Relaxed structures: GeSiO4

In GeSiO4, one O atom in 16 (next to 2 Ge and 1 Si) was replaced by N, F or Cl. All runs used one cell of 24 atoms, in which the atoms and the lattice relaxed.

N substituting for O (next to 2 Ge and 1 Si) in GeSiO4 (Cmmm), 1 in 16, spin-polarized, relaxed in PBE:
{"group": "Imm2", "cell": {"a": 6.229, "b": 11.223, "c": 6.146}, "sites": [["Ge", "4d", 0, 0.125, 0.9998], ["Ge", "4d", 0, 0.3746, 0.0002], ["N", "2b", 0, 0.5, 0.7946], ["O", "2a", 0, 0, 0.2023], ["O", "2a", 0, 0, 0.798], ["O", "2b", 0, 0.5, 0.2071], ["O", "4d", 0, 0.2483, 0.7971], ["O", "4d", 0, 0.25, 0.2026], ["O", "8e", 0.1839, 0.1245, 0.5001], ["O", "8e", 0.1849, 0.374, 0.4998], ["Si", "2a", 0, 0, 0.5011], ["Si", "2b", 0, 0.5, 0.4955], ["Si", "4d", 0, 0.2497, 0.501]]}

F substituting for O (next to 2 Ge and 1 Si) in GeSiO4 (Cmmm), 1 in 16, relaxed in PBE:
{"group": "Imm2", "cell": {"a": 6.252, "b": 11.309, "c": 6.258}, "sites": [["F", "2a", 0, 0, 0.7712], ["Ge", "4d", 0, 0.1323, 0.0152], ["Ge", "4d", 0, 0.3769, 0.999], ["O", "2a", 0, 0, 0.2029], ["O", "2b", 0, 0.5, 0.2019], ["O", "2b", 0, 0.5, 0.7981], ["O", "4d", 0, 0.252, 0.7973], ["O", "4d", 0, 0.2553, 0.2082], ["O", "8e", 0.1833, 0.1251, 0.4976], ["O", "8e", 0.1838, 0.3763, 0.5014], ["Si", "2a", 0, 0, 0.4809], ["Si", "2b", 0, 0.5, 0.5006], ["Si", "4d", 0, 0.2507, 0.5043]]}

Cl substituting for O (next to 2 Ge and 1 Si) in GeSiO4 (Cmmm), 1 in 16, relaxed in PBE:
{"group": "Imm2", "cell": {"a": 6.302, "b": 11.369, "c": 6.52}, "sites": [["Cl", "2a", 0, 0, 0.2172], ["Ge", "4d", 0, 0.1403, 0.9729], ["Ge", "4d", 0, 0.3781, 0.0033], ["O", "2a", 0, 0, 0.8051], ["O", "2b", 0, 0.5, 0.2025], ["O", "2b", 0, 0.5, 0.8098], ["O", "4d", 0, 0.2517, 0.1981], ["O", "4d", 0, 0.2618, 0.7901], ["O", "8e", 0.1815, 0.375, 0.49], ["O", "8e", 0.1817, 0.1269, 0.5157], ["Si", "2a", 0, 0, 0.548], ["Si", "2b", 0, 0.5, 0.4799], ["Si", "4d", 0, 0.2518, 0.493]]}
